Sc2Hf2Pd9Pt3 (I4/mmm)

Sc2Hf2Pd9Pt3 was built from ScHfPt6 (P4/mmm) by replacing 75% of the Pt by Pd in an ordered pattern.

VASP relaxed the cell in r2SCAN, with PBE PAW potentials (Sc_sv, Pd, Hf_pv, Pt), a 450 eV cutoff, Gaussian smearing of 0.1 eV. A copy was also relaxed with PBEsol (Quantum ESPRESSO) and the machine-learned potential MACE-MPA-0.

Computing times, on virtual CPUs of a shared Intel Xeon server
Method | k-points | One run
r2SCAN (VASP) | 6×6×6 | not given
PBEsol (Quantum ESPRESSO) | 6×6×6 | 3.7 min on 16 CPUs
MS0 (VASP) | 6×6×6 | not given
MACE-MPA-0 | n/a | 1 s on 1 CPU
One run is the wall time to compute the 16-atom cell from scratch, at fixed geometry with those k-points, plus any analysis of its bands, orbitals and charges, which differs between methods.

The density of states is a broadened average over interpolated bands, and can be 20% or more from the value at the Fermi level itself.

Method | Formation energy (eV/atom) | Volume per atom (Å³) | Bulk modulus (GPa) | Density of states within 0.4 eV of E_F (states/eV per atom)
r2SCAN | −0.987 | 15.79 | n/a | 0.46
PBEsol | −0.970 | 15.42 | n/a | 0.49
MACE-MPA-0 | −0.947 | 16.26 | 185 | n/a

It has no band gap in r2SCAN, and the states at the Fermi level are mainly Pd d and Pt d.

At 0 K, MACE-MPA-0 finds no imaginary vibration in a supercell of 64 atoms. Its r2SCAN energy of mixing from ScHfPt6 and ScHfPd6 in the P4/mmm structure is −10 meV/atom.

The crystal is tetragonal (I4/mmm). Its primitive cell in POSCAR format:
Sc2Hf2Pd9Pt3
1.0
-3.9739 3.9739 0
-3.9739 -3.9739 0
3.9739 0 7.9978
Sc Hf Pt Pd
2 2 3 9
Direct
0 0 0
0.5 0.5 0
0.25 0.25 0.5
0.75 0.75 0.5
0 0.5 0
0.251 0.751 0.502
0.749 0.249 0.498
0.5 0 0
0.3755 0.8755 0.2516
0.8762 0.3762 0.2516
0.6245 0.1245 0.7484
0.1238 0.6238 0.7484
0.8762 0.8755 0.2516
0.3755 0.3762 0.2516
0.1238 0.1245 0.7484
0.6245 0.6238 0.7484